Relaxed structures: Cd2Hg2ZnS5

Biaxial strain was applied to Cd2Hg2ZnS5 in the (001) plane. Positive strain is tensile. Indices refer to the conventional cell of the ordered crystal (I-4m2). The atoms and the rest of the lattice relaxed, so that the only stress is the imposed one.

Cd2Hg2ZnS5 (I-4m2), relaxed in r2SCAN+rVV10 (our DFT code):
{"group": "I-4m2", "cell": {"a": 4.06, "c": 29.113}, "sites": [["Cd", "4e", 0, 0, 0.3016], ["Hg", "4e", 0, 0, 0.0941], ["S", "2c", 0, 0.5, 0.25], ["S", "4f", 0, 0.5, 0.0413], ["S", "4f", 0, 0.5, 0.6469], ["Zn", "2b", 0, 0, 0.5]]}

Cd2Hg2ZnS5 (I-4m2), relaxed in vdW-DF-cx (SIESTA):
{"group": "I-4m2", "cell": {"a": 4.096, "c": 29.104}, "sites": [["Cd", "4e", 0, 0, 0.3013], ["Hg", "4e", 0, 0, 0.0946], ["S", "2c", 0, 0.5, 0.25], ["S", "4f", 0, 0.5, 0.0418], ["S", "4f", 0, 0.5, 0.6474], ["Zn", "2b", 0, 0, 0.5]]}

Cd2Hg2ZnS5 (I-4m2), -0.5% biaxial strain in the (001) plane, relaxed in HSE06 (our DFT code):
{"group": "I-4m2", "cell": {"a": 4.073, "c": 29.406}, "sites": [["Cd", "4e", 0, 0, 0.3016], ["Hg", "4e", 0, 0, 0.0946], ["S", "2c", 0, 0.5, 0.25], ["S", "4f", 0, 0.5, 0.0422], ["S", "4f", 0, 0.5, 0.647], ["Zn", "2b", 0, 0, 0.5]]}

Cd2Hg2ZnS5 (I-4m2), -0.5% biaxial strain in the (001) plane, relaxed in PBEsol (our DFT code):
{"group": "I-4m2", "cell": {"a": 4.031, "c": 29.135}, "sites": [["Cd", "4e", 0, 0, 0.3015], ["Hg", "4e", 0, 0, 0.0944], ["S", "2c", 0, 0.5, 0.25], ["S", "4f", 0, 0.5, 0.0417], ["S", "4f", 0, 0.5, 0.6471], ["Zn", "2b", 0, 0, 0.5]]}

Cd2Hg2ZnS5 (I-4m2), -0.5% biaxial strain in the (001) plane, relaxed in r2SCAN (our DFT code):
{"group": "I-4m2", "cell": {"a": 4.061, "c": 29.442}, "sites": [["Cd", "4e", 0, 0, 0.3016], ["Hg", "4e", 0, 0, 0.0942], ["S", "2c", 0, 0.5, 0.25], ["S", "4f", 0, 0.5, 0.0414], ["S", "4f", 0, 0.5, 0.647], ["Zn", "2b", 0, 0, 0.5]]}

Cd2Hg2ZnS5 (I-4m2), -1% biaxial strain in the (001) plane, relaxed in HSE06 (our DFT code):
{"group": "I-4m2", "cell": {"a": 4.052, "c": 29.604}, "sites": [["Cd", "4e", 0, 0, 0.3015], ["Hg", "4e", 0, 0, 0.0946], ["S", "2c", 0, 0.5, 0.25], ["S", "4f", 0, 0.5, 0.0422], ["S", "4f", 0, 0.5, 0.647], ["Zn", "2b", 0, 0, 0.5]]}

Cd2Hg2ZnS5 (I-4m2), -1% biaxial strain in the (001) plane, relaxed in PBEsol (our DFT code):
{"group": "I-4m2", "cell": {"a": 4.011, "c": 29.339}, "sites": [["Cd", "4e", 0, 0, 0.3015], ["Hg", "4e", 0, 0, 0.0945], ["S", "2c", 0, 0.5, 0.25], ["S", "4f", 0, 0.5, 0.0417], ["S", "4f", 0, 0.5, 0.6471], ["Zn", "2b", 0, 0, 0.5]]}

Cd2Hg2ZnS5 (I-4m2), -1% biaxial strain in the (001) plane, relaxed in r2SCAN (our DFT code):
{"group": "I-4m2", "cell": {"a": 4.041, "c": 29.647}, "sites": [["Cd", "4e", 0, 0, 0.3016], ["Hg", "4e", 0, 0, 0.0943], ["S", "2c", 0, 0.5, 0.25], ["S", "4f", 0, 0.5, 0.0414], ["S", "4f", 0, 0.5, 0.6471], ["Zn", "2b", 0, 0, 0.5]]}

Cd2Hg2ZnS5 (I-4m2), -1.5% biaxial strain in the (001) plane, relaxed in HSE06 (our DFT code):
{"group": "I-4m2", "cell": {"a": 4.032, "c": 29.8}, "sites": [["Cd", "4e", 0, 0, 0.3015], ["Hg", "4e", 0, 0, 0.0947], ["S", "2c", 0, 0.5, 0.25], ["S", "4f", 0, 0.5, 0.0423], ["S", "4f", 0, 0.5, 0.6471], ["Zn", "2b", 0, 0, 0.5]]}

Cd2Hg2ZnS5 (I-4m2), -1.5% biaxial strain in the (001) plane, relaxed in PBEsol (our DFT code):
{"group": "I-4m2", "cell": {"a": 3.991, "c": 29.541}, "sites": [["Cd", "4e", 0, 0, 0.3015], ["Hg", "4e", 0, 0, 0.0945], ["S", "2c", 0, 0.5, 0.25], ["S", "4f", 0, 0.5, 0.0417], ["S", "4f", 0, 0.5, 0.6471], ["Zn", "2b", 0, 0, 0.5]]}

Cd2Hg2ZnS5 (I-4m2), -1.5% biaxial strain in the (001) plane, relaxed in r2SCAN (our DFT code):
{"group": "I-4m2", "cell": {"a": 4.02, "c": 29.85}, "sites": [["Cd", "4e", 0, 0, 0.3016], ["Hg", "4e", 0, 0, 0.0943], ["S", "2c", 0, 0.5, 0.25], ["S", "4f", 0, 0.5, 0.0415], ["S", "4f", 0, 0.5, 0.6471], ["Zn", "2b", 0, 0, 0.5]]}

Cd2Hg2ZnS5 (I-4m2), -1.5% biaxial strain in the (001) plane, relaxed in r2SCAN+rVV10 (our DFT code):
{"group": "I-4m2", "cell": {"a": 3.999, "c": 29.743}, "sites": [["Cd", "4e", 0, 0, 0.3016], ["Hg", "4e", 0, 0, 0.0942], ["S", "2c", 0, 0.5, 0.25], ["S", "4f", 0, 0.5, 0.0414], ["S", "4f", 0, 0.5, 0.647], ["Zn", "2b", 0, 0, 0.5]]}

Cd2Hg2ZnS5 (I-4m2), -1.5% biaxial strain in the (001) plane, relaxed in PBEsol0 (our DFT code):
{"group": "I-4m2", "cell": {"a": 3.982, "c": 29.439}, "sites": [["Cd", "4e", 0, 0, 0.3016], ["Hg", "4e", 0, 0, 0.0946], ["S", "2c", 0, 0.5, 0.25], ["S", "4f", 0, 0.5, 0.0422], ["S", "4f", 0, 0.5, 0.647], ["Zn", "2b", 0, 0, 0.5]]}

Cd2Hg2ZnS5 (I-4m2), -1.5% biaxial strain in the (001) plane, relaxed in vdW-DF-cx (SIESTA):
{"group": "I-4m2", "cell": {"a": 4.034, "c": 29.777}, "sites": [["Cd", "4e", 0, 0, 0.3012], ["Hg", "4e", 0, 0, 0.0948], ["S", "2c", 0, 0.5, 0.25], ["S", "4f", 0, 0.5, 0.042], ["S", "4f", 0, 0.5, 0.6475], ["Zn", "2b", 0, 0, 0.5]]}

Cd2Hg2ZnS5 (I-4m2), -1.5% biaxial strain in the (001) plane, other dimensions held, relaxed in HSE06 (our DFT code):
{"group": "I-4m2", "cell": {"a": 4.032, "c": 29.207}, "sites": [["Cd", "4e", 0, 0, 0.3016], ["Hg", "4e", 0, 0, 0.0945], ["S", "2c", 0, 0.5, 0.25], ["S", "4f", 0, 0.5, 0.0421], ["S", "4f", 0, 0.5, 0.647], ["Zn", "2b", 0, 0, 0.5]]}

Cd2Hg2ZnS5 (I-4m2), -1.5% biaxial strain in the (001) plane, other dimensions held, relaxed in PBEsol (our DFT code):
{"group": "I-4m2", "cell": {"a": 3.991, "c": 28.93}, "sites": [["Cd", "4e", 0, 0, 0.3015], ["Hg", "4e", 0, 0, 0.0944], ["S", "2c", 0, 0.5, 0.25], ["S", "4f", 0, 0.5, 0.0415], ["S", "4f", 0, 0.5, 0.6471], ["Zn", "2b", 0, 0, 0.5]]}

Cd2Hg2ZnS5 (I-4m2), -1.5% biaxial strain in the (001) plane, other dimensions held, relaxed in r2SCAN (our DFT code):
{"group": "I-4m2", "cell": {"a": 4.02, "c": 29.237}, "sites": [["Cd", "4e", 0, 0, 0.3016], ["Hg", "4e", 0, 0, 0.0942], ["S", "2c", 0, 0.5, 0.25], ["S", "4f", 0, 0.5, 0.0413], ["S", "4f", 0, 0.5, 0.647], ["Zn", "2b", 0, 0, 0.5]]}
